Relaxed structures: CTe2

The crystal structure of CTe2 was changed from Ibam to C2/c, trigonal prismatic (2H), octahedral (1T) or pyrite. The composition was held, and the atoms and the lattice relaxed within each structure's symmetry.

CTe2 (Ibam), started as Ibam, relaxed in r2SCAN+rVV10:
{"group": "Ibam", "cell": {"a": 6.443, "b": 8.576, "c": 7.224}, "sites": [["C", "4c", 0, 0, 0], ["Te", "8j", 0.2397, 0.1308, 0.5]]}

CTe2 (Ibam), started as Ibam, relaxed in rVV10:
{"group": "Ibam", "cell": {"a": 6.39, "b": 8.583, "c": 7.187}, "sites": [["C", "4c", 0, 0, 0], ["Te", "8j", 0.2452, 0.1323, 0.5]]}

CTe2 (Ibam), started as C2/c, relaxed in r2SCAN+rVV10:
{"group": "Ibam", "cell": {"a": 6.478, "b": 8.588, "c": 7.254}, "sites": [["C", "4d", 0, 0.5, 0], ["Te", "8j", 0.2382, 0.3693, 0]]}

CTe2 (P63/mmc), unstable to distortion according to a learned potential, relaxed in r2SCAN+rVV10:
{"group": "P6_3/mmc", "cell": {"a": 3.291, "c": 13.29}, "sites": [["C", "2c", "1/3", "2/3", 0.25], ["Te", "4f", "1/3", "2/3", 0.6266]]}

CTe2 (P63/mmc), unstable to distortion according to a learned potential, relaxed in rVV10:
{"group": "P6_3/mmc", "cell": {"a": 3.397, "c": 13.251}, "sites": [["C", "2c", "1/3", "2/3", 0.25], ["Te", "4f", "1/3", "2/3", 0.6242]]}

CTe2 (P-3m1), unstable to distortion according to a learned potential, relaxed in r2SCAN+rVV10:
{"group": "P-3m1", "cell": {"a": 3.34, "c": 6.536}, "sites": [["C", "1a", 0, 0, 0], ["Te", "2d", "1/3", "2/3", 0.2367]]}

CTe2 (P-3m1), unstable to distortion according to a learned potential, relaxed in rVV10:
{"group": "P-3m1", "cell": {"a": 3.426, "c": 6.559}, "sites": [["C", "1a", 0, 0, 0], ["Te", "2d", "1/3", "2/3", 0.2408]]}

CTe2 (Pa-3), unstable to distortion according to a learned potential, relaxed in r2SCAN+rVV10:
{"group": "Pa-3", "cell": {"a": 6.263}, "sites": [["C", "4a", 0, 0, 0], ["Te", "8c", 0.1417, 0.6417, 0.8583]]}

CTe2 (Pa-3), unstable to distortion according to a learned potential, relaxed in rVV10:
{"group": "Pa-3", "cell": {"a": 6.419}, "sites": [["C", "4a", 0, 0, 0], ["Te", "8c", 0.1391, 0.6391, 0.8609]]}
